TiTaRu2Si4 (P2/m)

TiTaRu2Si4 was modelled from TiWNi2Si4 (Pm; itself made from TiSi by substitution) by replacing W by Mo, then replacing Mo by Ta, then replacing Ni by Ru.

Method
Structure relaxed by PBE in a DFT program. Relaxed separately: the machine-learned potential PET-OMat-S.

Computing times, on virtual CPUs of a shared Intel Xeon (Granite Rapids) server
Method | k-points | One run
PBE | 9×11×6 | 2.3 min on 1 CPU
r2SCAN | 9×11×6 | 3 min on 1 CPU
PET-OMat-S | n/a | under 1 s on 1 CPU
One run is the wall time to compute the 8-atom cell from scratch, at fixed geometry with those k-points, plus any analysis of its bands, orbitals and charges, which differs between methods.

The cell's proportions changed by 40% as it relaxed. The density of states is a broadened average over interpolated bands, and can be 20% or more from the value at the Fermi level itself.

Structure
The crystal is monoclinic (P2/m). Its primitive cell in POSCAR format:
TiTaRu2Si4
1.0
5.3111 0 -0.004
0 2.9181 0
-0.0099 0 7.4943
Si Ti Ru Ta
4 1 2 1
Direct
0.9519 0.5 0.4975
0.4046 0 0.4981
0.0954 0 0.0019
0.5481 0.5 0.0025
0.75 0 0.25
0.25 0.5 0.75
0.25 0.5 0.25
0.75 0 0.75

Properties
Property | PBE | PET-OMat-S
Formation energy (eV/atom) | −0.510 | −0.492
Volume per atom (Å³) | 14.52 | 14.61
Bulk modulus (GPa) | n/a | 174
Density of states at E_F (states/eV per atom) | 0.52 | n/a

It has no band gap in PBE, and the states at the Fermi level are mainly Ru d and Ti d.

Stability
At 0 K, PET-OMat-S finds it unstable, with imaginary vibration in a supercell of 64 atoms (down to 64i cm⁻¹).